Computed properties of Na2HCl (P4/mmm)

This crystal was modelled from Rb2HCl (P4/mmm) by replacing Rb by Na.

We optimised the atoms and lattice with plane-wave PBEsol in VASP, keeping the symmetry. For comparison we relaxed it with the hybrid HSE06 (VASP), the machine-learned potential PET-OMAD-S and r2SCAN (GPAW).

Computing times, on virtual CPUs of a shared Intel Xeon server
Method | k-points | One run
PBEsol (VASP) | 8×8×5 | not given
r2SCAN (GPAW) | 8×8×5 | 1.9 min on 2 CPUs
HSE06 (VASP) | 4×4×3 | not given
RPA@r2SCAN (VASP) | n/a | not given
PET-OMAD-S | n/a | under 1 s on 1 CPU
One run is the wall time to compute the 4-atom cell from scratch, at fixed geometry with those k-points, plus any analysis of its bands, orbitals and charges, which differs between methods. Semilocal runs correct the energies, forces and stresses of HSE06 (VASP) for a coarse k-mesh, and a single run's time leaves them out. The RPA's time for a cell covers about twenty starts of its program, on the primitive cell and several k-meshes, which count as one run.

A machine-learned potential finds that this structure, once disturbed, distorts and gains at least 7 meV per atom. The HSE06 k-mesh is coarse, which can put its gap about 0.05 eV off.

Property | Method and value
Band gap (eV) | PBEsol gives 3.23, HSE06 gives 4.43, r2SCAN gives 4.04
Formation energy (eV/atom) | PBEsol gives −0.958, HSE06 gives −1.004, PET-OMAD-S gives −0.959, r2SCAN gives −1.121
Volume per atom (Å³) | PBEsol gives 19.31, HSE06 gives 19.69, PET-OMAD-S gives 19.44, r2SCAN gives 19.43
Bulk modulus (GPa) | PBEsol gives 25, PET-OMAD-S gives 24, r2SCAN gives 26
Harmonic-mean electron mass (m_e) | PBEsol gives 0.428
Harmonic-mean hole mass (m_e) | PBEsol gives 1.24, HSE06 gives 1.30, r2SCAN gives 1.40
Mean electronic permittivity | PBEsol gives 2.83
Shear modulus (GPa) | PBEsol gives 16, PET-OMAD-S gives 16, r2SCAN gives 18
Debye temperature from elasticity (K) | PBEsol gives 370, PET-OMAD-S gives 365, r2SCAN gives 389

In PBEsol the gap is indirect; the valence edge is mainly H s; the conduction edge is mainly Na s and Cl s.

At 0 K, PBEsol finds it unstable, with imaginary vibration at the zone centre (down to 49i cm⁻¹). The RPA's numerical error is about 5 meV per atom in a crystal with a clear gap and 15 in one without, or at times three times that, so it doesn't resolve smaller differences. In RPA@r2SCAN (VASP), at the PBEsol geometry and so with some strain energy, this crystal's formation energy from the elements is −1.170 eV/atom.

The crystal is tetragonal, P4/mmm (No. 123), with a = 3.796 Å, c = 5.362 Å. Its sites are H 1b (0, 0, 1/2); Cl 1c (1/2, 1/2, 0); Na 1a (0, 0, 0), 1d (1/2, 1/2, 1/2).